Relaxed structures: BaAu2GaGe

Biaxial strain was applied to BaAu2GaGe in the (110) plane. Positive strain is tensile. Indices refer to the conventional cell of the ordered crystal (I-4m2). The atoms and the rest of the lattice relaxed, so that the only stress is the imposed one.

BaAu2GaGe (I-4m2), relaxed in PBEsol+D3(BJ) (GPAW):
{"group": "I-4m2", "cell": {"a": 4.515, "c": 10.676}, "sites": [["Au", "4e", 0, 0, 0.37], ["Ba", "2a", 0, 0, 0], ["Ga", "2d", 0, 0.5, 0.75], ["Ge", "2c", 0, 0.5, 0.25]]}

BaAu2GaGe (I-4m2), relaxed in mBEEF (VASP):
{"group": "I-4m2", "cell": {"a": 4.556, "c": 10.988}, "sites": [["Au", "4e", 0, 0, 0.367], ["Ba", "2a", 0, 0, 0], ["Ga", "2d", 0, 0.5, 0.75], ["Ge", "2c", 0, 0.5, 0.25]]}

BaAu2GaGe (I-4m2), relaxed in r2SCAN+SOC (our DFT code):
{"group": "I-4m2", "cell": {"a": 4.613, "c": 10.793}, "sites": [["Au", "4e", 0, 0, 0.3655], ["Ba", "2a", 0, 0, 0], ["Ga", "2d", 0, 0.5, 0.75], ["Ge", "2c", 0, 0.5, 0.25]]}

BaAu2GaGe (I-4m2), relaxed in HSE06 (our DFT code):
{"group": "I-4m2", "cell": {"a": 4.62, "c": 10.919}, "sites": [["Au", "4e", 0, 0, 0.3665], ["Ba", "2a", 0, 0, 0], ["Ga", "2d", 0, 0.5, 0.75], ["Ge", "2c", 0, 0.5, 0.25]]}

BaAu2GaGe (I-4m2), relaxed in rev-vdW-DF2 (CP2K):
{"group": "I-4m2", "cell": {"a": 4.652, "c": 10.933}, "sites": [["Au", "4e", 0, 0, 0.3695], ["Ba", "2a", 0, 0, 0], ["Ga", "2d", 0, 0.5, 0.75], ["Ge", "2c", 0, 0.5, 0.25]]}

BaAu2GaGe (I-4m2), -0.75% biaxial strain in the (110) plane, relaxed in r2SCAN (our DFT code):
{"group": "F222", "cell": {"a": 6.49, "b": 6.608, "c": 10.76}, "sites": [["Au", "8g", 0, 0, 0.3653], ["Ba", "4a", 0, 0, 0], ["Ga", "4c", 0.25, 0.25, 0.25], ["Ge", "4d", 0.25, 0.25, 0.75]]}

BaAu2GaGe (I-4m2), -0.75% biaxial strain in the (110) plane, relaxed in PBEsol (our DFT code):
{"group": "F222", "cell": {"a": 6.418, "b": 6.534, "c": 10.651}, "sites": [["Au", "8g", 0, 0, 0.368], ["Ba", "4a", 0, 0, 0], ["Ga", "4c", 0.25, 0.25, 0.25], ["Ge", "4d", 0.25, 0.25, 0.75]]}

BaAu2GaGe (I-4m2), -0.75% biaxial strain in the (110) plane, relaxed in mBEEF (VASP):
{"group": "F222", "cell": {"a": 6.396, "b": 6.5, "c": 10.897}, "sites": [["Au", "8g", 0, 0, 0.3671], ["Ba", "4a", 0, 0, 0], ["Ga", "4c", 0.25, 0.25, 0.25], ["Ge", "4d", 0.25, 0.25, 0.75]]}

BaAu2GaGe (I-4m2), -0.75% biaxial strain in the (110) plane, relaxed in r2SCAN+SOC (our DFT code):
{"group": "F222", "cell": {"a": 6.475, "b": 6.59, "c": 10.713}, "sites": [["Au", "8g", 0, 0, 0.3653], ["Ba", "4a", 0, 0, 0], ["Ga", "4c", 0.25, 0.25, 0.25], ["Ge", "4d", 0.25, 0.25, 0.75]]}

BaAu2GaGe (I-4m2), -0.75% biaxial strain in the (110) plane, relaxed in HSE06 (our DFT code):
{"group": "F222", "cell": {"a": 6.484, "b": 6.605, "c": 10.836}, "sites": [["Au", "8g", 0, 0, 0.3662], ["Ba", "4a", 0, 0, 0], ["Ga", "4c", 0.25, 0.25, 0.25], ["Ge", "4d", 0.25, 0.25, 0.75]]}

BaAu2GaGe (I-4m2), -0.75% biaxial strain in the (110) plane, relaxed in rev-vdW-DF2 (CP2K):
{"group": "F222", "cell": {"a": 6.529, "b": 6.644, "c": 10.852}, "sites": [["Au", "8g", 0, 0, 0.369], ["Ba", "4a", 0, 0, 0], ["Ga", "4c", 0.25, 0.25, 0.25], ["Ge", "4d", 0.25, 0.25, 0.75]]}

BaAu2GaGe (I-4m2), -1.5% biaxial strain in the (110) plane, relaxed in r2SCAN (our DFT code):
{"group": "F222", "cell": {"a": 6.441, "b": 6.682, "c": 10.678}, "sites": [["Au", "8g", 0, 0, 0.3648], ["Ba", "4a", 0, 0, 0], ["Ga", "4c", 0.25, 0.25, 0.25], ["Ge", "4d", 0.25, 0.25, 0.75]]}

BaAu2GaGe (I-4m2), -1.5% biaxial strain in the (110) plane, relaxed in PBEsol (our DFT code):
{"group": "F222", "cell": {"a": 6.37, "b": 6.61, "c": 10.571}, "sites": [["Au", "8g", 0, 0, 0.3674], ["Ba", "4a", 0, 0, 0], ["Ga", "4c", 0.25, 0.25, 0.25], ["Ge", "4d", 0.25, 0.25, 0.75]]}

BaAu2GaGe (I-4m2), -1.5% biaxial strain in the (110) plane, relaxed in mBEEF (VASP):
{"group": "F222", "cell": {"a": 6.348, "b": 6.559, "c": 10.815}, "sites": [["Au", "8g", 0, 0, 0.367], ["Ba", "4a", 0, 0, 0], ["Ga", "4c", 0.25, 0.25, 0.25], ["Ge", "4d", 0.25, 0.25, 0.75]]}

BaAu2GaGe (I-4m2), -1.5% biaxial strain in the (110) plane, relaxed in r2SCAN+SOC (our DFT code):
{"group": "F222", "cell": {"a": 6.426, "b": 6.661, "c": 10.632}, "sites": [["Au", "8g", 0, 0, 0.3649], ["Ba", "4a", 0, 0, 0], ["Ga", "4c", 0.25, 0.25, 0.25], ["Ge", "4d", 0.25, 0.25, 0.75]]}

BaAu2GaGe (I-4m2), -1.5% biaxial strain in the (110) plane, relaxed in HSE06 (our DFT code):
{"group": "F222", "cell": {"a": 6.435, "b": 6.676, "c": 10.754}, "sites": [["Au", "8g", 0, 0, 0.3658], ["Ba", "4a", 0, 0, 0], ["Ga", "4c", 0.25, 0.25, 0.25], ["Ge", "4d", 0.25, 0.25, 0.75]]}

BaAu2GaGe (I-4m2), -1.5% biaxial strain in the (110) plane, relaxed in rev-vdW-DF2 (CP2K):
{"group": "F222", "cell": {"a": 6.48, "b": 6.717, "c": 10.77}, "sites": [["Au", "8g", 0, 0, 0.3684], ["Ba", "4a", 0, 0, 0], ["Ga", "4c", 0.25, 0.25, 0.25], ["Ge", "4d", 0.25, 0.25, 0.75]]}

BaAu2GaGe (I-4m2), -2.25% biaxial strain in the (110) plane, relaxed in r2SCAN (our DFT code):
{"group": "F222", "cell": {"a": 6.392, "b": 6.754, "c": 10.597}, "sites": [["Au", "8g", 0, 0, 0.3643], ["Ba", "4a", 0, 0, 0], ["Ga", "4c", 0.25, 0.25, 0.25], ["Ge", "4d", 0.25, 0.25, 0.75]]}

BaAu2GaGe (I-4m2), -2.25% biaxial strain in the (110) plane, relaxed in PBEsol (our DFT code):
{"group": "F222", "cell": {"a": 6.321, "b": 6.69, "c": 10.49}, "sites": [["Au", "8g", 0, 0, 0.3667], ["Ba", "4a", 0, 0, 0], ["Ga", "4c", 0.25, 0.25, 0.25], ["Ge", "4d", 0.25, 0.25, 0.75]]}

BaAu2GaGe (I-4m2), -2.25% biaxial strain in the (110) plane, relaxed in PBEsol+D3(BJ) (GPAW):
{"group": "F222", "cell": {"a": 6.242, "b": 6.603, "c": 10.433}, "sites": [["Au", "8g", 0, 0, 0.3681], ["Ba", "4a", 0, 0, 0], ["Ga", "4c", 0.25, 0.25, 0.25], ["Ge", "4d", 0.25, 0.25, 0.75]]}

BaAu2GaGe (I-4m2), -2.25% biaxial strain in the (110) plane, relaxed in mBEEF (VASP):
{"group": "F222", "cell": {"a": 6.3, "b": 6.627, "c": 10.732}, "sites": [["Au", "8g", 0, 0, 0.3666], ["Ba", "4a", 0, 0, 0], ["Ga", "4c", 0.25, 0.25, 0.25], ["Ge", "4d", 0.25, 0.25, 0.75]]}

BaAu2GaGe (I-4m2), -2.25% biaxial strain in the (110) plane, relaxed in r2SCAN+SOC (our DFT code):
{"group": "F222", "cell": {"a": 6.377, "b": 6.733, "c": 10.551}, "sites": [["Au", "8g", 0, 0, 0.3644], ["Ba", "4a", 0, 0, 0], ["Ga", "4c", 0.25, 0.25, 0.25], ["Ge", "4d", 0.25, 0.25, 0.75]]}

BaAu2GaGe (I-4m2), -2.25% biaxial strain in the (110) plane, relaxed in HSE06 (our DFT code):
{"group": "F222", "cell": {"a": 6.386, "b": 6.747, "c": 10.672}, "sites": [["Au", "8g", 0, 0, 0.3653], ["Ba", "4a", 0, 0, 0], ["Ga", "4c", 0.25, 0.25, 0.25], ["Ge", "4d", 0.25, 0.25, 0.75]]}

BaAu2GaGe (I-4m2), -2.25% biaxial strain in the (110) plane, relaxed in rev-vdW-DF2 (CP2K):
{"group": "F222", "cell": {"a": 6.431, "b": 6.793, "c": 10.688}, "sites": [["Au", "8g", 0, 0, 0.3677], ["Ba", "4a", 0, 0, 0], ["Ga", "4c", 0.25, 0.25, 0.25], ["Ge", "4d", 0.25, 0.25, 0.75]]}

BaAu2GaGe (I-4m2), -2.25% biaxial strain in the (110) plane, other dimensions held, relaxed in r2SCAN (our DFT code):
{"group": "F222", "cell": {"a": 6.392, "b": 6.539, "c": 10.597}, "sites": [["Au", "8g", 0, 0, 0.3668], ["Ba", "4a", 0, 0, 0], ["Ga", "4c", 0.25, 0.25, 0.25], ["Ge", "4d", 0.25, 0.25, 0.75]]}

BaAu2GaGe (I-4m2), -2.25% biaxial strain in the (110) plane, other dimensions held, relaxed in PBEsol (our DFT code):
{"group": "F222", "cell": {"a": 6.321, "b": 6.467, "c": 10.49}, "sites": [["Au", "8g", 0, 0, 0.3689], ["Ba", "4a", 0, 0, 0], ["Ga", "4c", 0.25, 0.25, 0.25], ["Ge", "4d", 0.25, 0.25, 0.75]]}

BaAu2GaGe (I-4m2), -2.25% biaxial strain in the (110) plane, other dimensions held, relaxed in mBEEF (VASP):
{"group": "F222", "cell": {"a": 6.3, "b": 6.445, "c": 10.732}, "sites": [["Au", "8g", 0, 0, 0.3686], ["Ba", "4a", 0, 0, 0], ["Ga", "4c", 0.25, 0.25, 0.25], ["Ge", "4d", 0.25, 0.25, 0.75]]}

BaAu2GaGe (I-4m2), -2.25% biaxial strain in the (110) plane, other dimensions held, relaxed in r2SCAN+SOC (our DFT code):
{"group": "F222", "cell": {"a": 6.377, "b": 6.524, "c": 10.551}, "sites": [["Au", "8g", 0, 0, 0.3666], ["Ba", "4a", 0, 0, 0], ["Ga", "4c", 0.25, 0.25, 0.25], ["Ge", "4d", 0.25, 0.25, 0.75]]}

BaAu2GaGe (I-4m2), -2.25% biaxial strain in the (110) plane, other dimensions held, relaxed in HSE06 (our DFT code):
{"group": "F222", "cell": {"a": 6.386, "b": 6.533, "c": 10.672}, "sites": [["Au", "8g", 0, 0, 0.3676], ["Ba", "4a", 0, 0, 0], ["Ga", "4c", 0.25, 0.25, 0.25], ["Ge", "4d", 0.25, 0.25, 0.75]]}

BaAu2GaGe (I-4m2), -2.25% biaxial strain in the (110) plane, other dimensions held, relaxed in rev-vdW-DF2 (CP2K):
{"group": "F222", "cell": {"a": 6.431, "b": 6.579, "c": 10.688}, "sites": [["Au", "8g", 0, 0, 0.3697], ["Ba", "4a", 0, 0, 0], ["Ga", "4c", 0.25, 0.25, 0.25], ["Ge", "4d", 0.25, 0.25, 0.75]]}
